Relaxed structures: SiO2

One point defect at a time was put into SiO2: O vacancy (site 1 of 2); Si vacancy; O interstitial. The perfect cell has 36 atoms. Its lattice was held, and the atoms relaxed.

A neutral O vacancy (site 1 of 2) in SiO2 (P6322), 36-atom cell, relaxed in PBE (VASP):
35
Lattice="0 0 -8.6286 7.67 4.4283 0 7.67 -4.4283 0" pbc="T T T"
O 7.271 0.013 -8.53
O 2.362 0.108 -8.41
O 12.827 0.241 -8.331
Si 7.356 -1.589 -8.2
Si 2.599 -1.462 -8.051
Si 12.78 -1.362 -8.069
O 7.537 -1.745 -6.572
O 5.206 2.83 -6.46
O 10.365 2.739 -6.44
Si 7.635 -1.52 -4.958
Si 5.126 2.946 -4.837
Si 10.265 2.904 -4.823
O 8.019 0.017 -4.574
O 2.924 0.018 -4.437
O 8.748 -2.515 -4.306
O 6.182 -1.851 -4.314
O 11.305 -1.867 -4.314
O 13.144 0.023 -4.323
O 8.765 2.532 -4.314
O 6.192 1.905 -4.192
O 11.316 1.921 -4.055
Si 7.692 1.419 -3.806
Si 2.555 1.462 -3.792
Si 5.169 -2.944 -3.671
O 7.785 1.25 -2.189
O 2.616 1.335 -2.169
O 5.413 -2.971 -2.057
Si 10.129 -2.893 -0.56
Si 7.637 1.447 -0.578
Si 5.368 -2.736 -0.429
O 8.717 -2.131 -0.298
O 6.395 2.437 -0.219
O 4.023 -1.862 -0.099
O 11.393 -2.02 0
O 9.038 2.059 0

A neutral Si vacancy in SiO2 (P6322), 36-atom cell, spin-polarized, relaxed in PBE (VASP):
{"group": "P3", "cell": {"a": 8.857, "c": 8.629}, "sites": [["O", "1a", 0, 0, 0.7491], ["O", "1b", "1/3", "2/3", 0.7641], ["O", "1c", "2/3", "1/3", 0.7486], ["O", "3d", 0.0123, 0.3396, 0.2496], ["O", "3d", 0.0535, 0.1945, 0.9985], ["O", "3d", 0.1268, 0.5421, 0.9959], ["O", "3d", 0.1924, 0.4733, 0.5076], ["O", "3d", 0.1928, 0.0527, 0.498], ["O", "3d", 0.4753, 0.1889, 0.001], ["O", "3d", 0.526, 0.141, 0.4963], ["Si", "1a", 0, 0, 0.562], ["Si", "1a", 0, 0, 0.9366], ["Si", "1b", "1/3", "2/3", 0.5696], ["Si", "1c", "2/3", "1/3", 0.5607], ["Si", "1c", "2/3", "1/3", 0.9362], ["Si", "3d", 0.002, 0.3342, 0.4371], ["Si", "3d", 0.0071, 0.3398, 0.0614]]}

A neutral O interstitial in SiO2 (P6322), 36-atom cell, spin-polarized, relaxed in PBE (VASP):
{"group": "P321", "cell": {"a": 8.857, "c": 8.629}, "sites": [["O", "1b", 0, 0, 0.5], ["O", "3e", 0, 0.6973, 0], ["O", "3f", 0, 0.3677, 0.5], ["O", "6g", 0.0483, 0.5228, 0.7731], ["O", "6g", 0.1431, 0.2865, 0.7355], ["O", "6g", 0.1902, 0.8072, 0.2581], ["Si", "6g", 0.0003, 0.6732, 0.8135], ["Si", "6g", 0.0005, 0.3414, 0.3138]]}
